Triclinic Al5Ga3N4P4 from first principles

Al5Ga3N4P4 was built from Ga2NP (Cm; itself made from GaP by substitution) by replacing 62.5% of the Ga by Al in an ordered pattern.

How was it computed?
HSE06: hybrid DFT (VASP), gave the structure
G0W0@r2SCAN: many-body GW (VASP), at the HSE06 geometry

Computing times, on virtual CPUs of a shared AMD EPYC server
Method | k-points | One run
HSE06 (VASP) | 2×2×2 | not given
r2SCAN (VASP) | 5×5×4 | not given
rSCAN (GPAW) | 5×5×4 | 12 min on 8 CPUs
LMBJ (VASP) | 5×5×4 | not given
r2SCAN0 (VASP) | 3×3×3 | not given
G0W0@r2SCAN (VASP) | 2×2×2 | not given
evGW0@PBEsol (VASP) | 2×2×2 | not given
One run is the wall time to compute the 16-atom cell from scratch, at fixed geometry with those k-points, plus any analysis of its bands, orbitals and charges, which differs between methods. Semilocal runs correct the energies, forces and stresses of HSE06 (VASP) for a coarse k-mesh, and a single run's time leaves them out.

The G0W0@r2SCAN gap is rough, as its basis and k-mesh aren't fully converged. The formation energy's elemental references include orthorhombic P. The HSE06 k-mesh is coarse, which can put its gap about 0.1 eV off.

Where are the atoms?
The crystal is triclinic (P1). Its primitive cell in extended XYZ format, in Å:
16
Lattice="-5.7705 1.7399 0.0238 0.0006 6.9615 -0.0005 1.0741 3.4813 -5.9801" pbc="T T T"
N -2.513 5.221 -5.529
N -2.559 8.702 -5.521
N 0.03 6.962 -4.193
N -0.001 3.48 -4.168
P -3.196 6.959 -2.688
P -3.202 3.483 -2.685
P -0.493 5.192 -1.074
P -0.478 1.77 -1.077
Ga -4.516 5.221 -5.738
Ga -1.914 6.955 -4.632
Ga -1.926 10.449 -4.626
Al -4.489 8.703 -5.657
Al 0.336 5.215 -3.286
Al 0.336 8.708 -3.29
Al -2.812 5.221 -1.234
Al -2.789 1.74 -1.248

What is known of its stability?
At 0 K, the machine-learned potential PET-MAD-S 1.6 finds no imaginary vibration in a supercell of 64 atoms. Its HSE06 energy of mixing from Ga2NP and Al2NP in the Cm structure is +38 meV/atom.

What does the calculation predict?
Property | Method and value
Band gap (eV) | HSE06 gives 1.10, G0W0@r2SCAN gives 1.33
Formation energy (eV/atom) | HSE06 gives −0.660
Volume per atom (Å³) | HSE06 gives 15.00

In HSE06 the gap is nearly direct in this ordered cell. The self-consistent evGW0@PBEsol in the program VASP gives a band gap of 1.16 eV. PBEsol in the program VASP disagrees on the band gap, giving 0.25 eV. Local-orbital PBEsol+D3(BJ) in the program GPAW disagrees on the band gap, giving 0.27 eV.